Relaxed structures: MoCoGe4

One point defect at a time was put into MoCoGe4: Mo vacancy; Mo interstitial. The perfect cell has 24 atoms. Its lattice was held, and the atoms relaxed.

MoCoGe4 (Pmc21), relaxed in r2SCAN+rVV10:
{"group": "Pmc2_1", "cell": {"a": 3.444, "b": 8.069, "c": 6.333}, "sites": [["Co", "2a", 0, 0.4046, 0.7534], ["Ge", "2a", 0, 0.1202, 0.5595], ["Ge", "2a", 0, 0.3168, 0.1344], ["Ge", "2b", 0.5, 0.221, 0.8608], ["Ge", "2b", 0.5, 0.4007, 0.4464], ["Mo", "2b", 0.5, 0.0854, 0.2456]]}

A neutral Mo vacancy in MoCoGe4 (Pmc21), 24-atom cell, relaxed in r2SCAN:
23
Lattice="-6.9104 0 0 3.4552 0 6.3543 0 8.0903 0" pbc="T T T"
Ge -5.262 0.845 0.312
Ge -1.648 0.845 0.312
Ge -5.201 5.608 1.011
Ge -1.709 5.608 1.011
Co -5.39 3.251 1.329
Co -1.52 3.251 1.329
Mo -3.455 7.43 1.619
Ge -3.455 1.946 2.132
Ge 0 1.523 2.169
Ge 0 4.715 2.834
Ge -3.455 5.019 3.346
Ge -1.697 7.167 3.561
Ge 1.697 7.167 3.561
Ge -1.673 2.648 3.838
Ge 1.673 2.648 3.838
Mo -3.455 0.761 4.594
Mo 0 0.74 4.692
Co -1.649 4.722 5.036
Co 1.649 4.722 5.036
Ge 0 6.356 5.532
Ge -3.455 6.448 5.688
Ge -3.455 3.128 5.845
Ge 0 3.135 6.073

A neutral Mo vacancy in MoCoGe4 (Pmc21), 24-atom cell, relaxed in PBEsol:
23
Lattice="-6.8529 0 0 3.4264 0 6.3413 0 8.0702 0" pbc="T T T"
Ge -5.236 0.817 0.304
Ge -1.617 0.817 0.304
Ge -5.189 5.617 1.016
Ge -1.663 5.617 1.016
Co -5.355 3.265 1.372
Co -1.497 3.265 1.372
Mo -3.426 7.435 1.604
Ge -3.426 1.93 2.129
Ge 0 1.509 2.178
Ge 0 4.721 2.902
Ge -3.426 4.913 3.197
Ge -1.666 7.152 3.526
Ge 1.666 7.152 3.526
Ge -1.654 2.63 3.865
Ge 1.654 2.63 3.865
Mo -3.426 0.757 4.576
Mo 0 0.736 4.697
Co -1.615 4.721 5.013
Co 1.615 4.721 5.013
Ge 0 6.361 5.544
Ge -3.426 6.397 5.59
Ge -3.426 3.152 5.85
Ge 0 3.147 6.089

A neutral Mo interstitial in MoCoGe4 (Pmc21), 24-atom cell, relaxed in r2SCAN:
25
Lattice="-6.9104 0 0 3.4552 0 6.3543 0 8.0903 0" pbc="T T T"
Ge -4.983 0.709 0.321
Ge -1.722 0.934 0.558
Ge -1.629 5.36 0.667
Ge -5.206 5.429 0.818
Ge -3.381 2.847 1.367
Mo -3.319 7.133 1.379
Mo 0.012 7.356 1.596
Co -1.224 3.396 1.823
Co -5.414 3.583 2.189
Ge 0.141 1.675 2.401
Mo -4.323 0.971 2.684
Ge -3.406 4.956 2.857
Ge -0.101 5.088 2.929
Ge -1.88 7.414 3.467
Ge 1.684 6.95 3.605
Ge -1.872 2.378 3.842
Ge 1.878 2.62 4.336
Co 1.821 4.867 4.639
Mo 0.067 0.584 4.718
Co -1.885 4.696 4.693
Mo -3.378 0.789 5.086
Ge -0.12 3.349 5.44
Ge -0.08 6.157 5.384
Ge -3.385 6.358 5.473
Ge -3.21 3.256 6.273

A neutral Mo interstitial in MoCoGe4 (Pmc21), 24-atom cell, relaxed in PBEsol:
25
Lattice="-6.8529 0 0 3.4264 0 6.3413 0 8.0702 0" pbc="T T T"
Ge -4.931 0.715 0.314
Ge -1.722 0.936 0.558
Ge -1.619 5.339 0.66
Ge -5.159 5.407 0.836
Ge -3.37 2.844 1.361
Mo -3.291 7.113 1.363
Mo 0.018 7.341 1.591
Co -1.221 3.387 1.82
Co -5.377 3.568 2.202
Ge 0.14 1.667 2.394
Mo -4.281 0.968 2.68
Ge -3.356 4.95 2.853
Ge -0.119 5.075 2.937
Ge -1.872 7.447 3.436
Ge 1.689 6.927 3.587
Ge -1.888 2.363 3.816
Ge 1.883 2.614 4.334
Co 1.831 4.852 4.632
Mo 0.089 0.58 4.702
Co -1.895 4.666 4.696
Mo -3.361 0.776 5.088
Ge -0.126 3.341 5.419
Ge -0.094 6.151 5.36
Ge -3.344 6.352 5.464
Ge -3.168 3.235 6.279

A neutral Mo interstitial in MoCoGe4 (Pmc21), 24-atom cell, relaxed in r2SCAN+rVV10:
25
Lattice="-6.8887 0 0 3.4443 0 6.3334 0 8.0686 0" pbc="T T T"
Ge -4.968 0.712 0.319
Ge -1.719 0.942 0.564
Ge -1.625 5.344 0.666
Ge -5.189 5.415 0.814
Ge -3.374 2.844 1.357
Mo -3.307 7.116 1.375
Mo 0.013 7.337 1.591
Co -1.223 3.386 1.818
Co -5.4 3.572 2.179
Ge 0.141 1.67 2.393
Mo -4.304 0.972 2.674
Ge -3.396 4.941 2.845
Ge -0.101 5.075 2.921
Ge -1.868 7.376 3.465
Ge 1.685 6.932 3.592
Ge -1.873 2.365 3.826
Ge 1.872 2.613 4.323
Co 1.816 4.851 4.624
Mo 0.07 0.584 4.704
Co -1.879 4.688 4.669
Mo -3.372 0.782 5.072
Ge -0.122 3.345 5.417
Ge -0.077 6.142 5.367
Ge -3.378 6.34 5.458
Ge -3.199 3.249 6.251
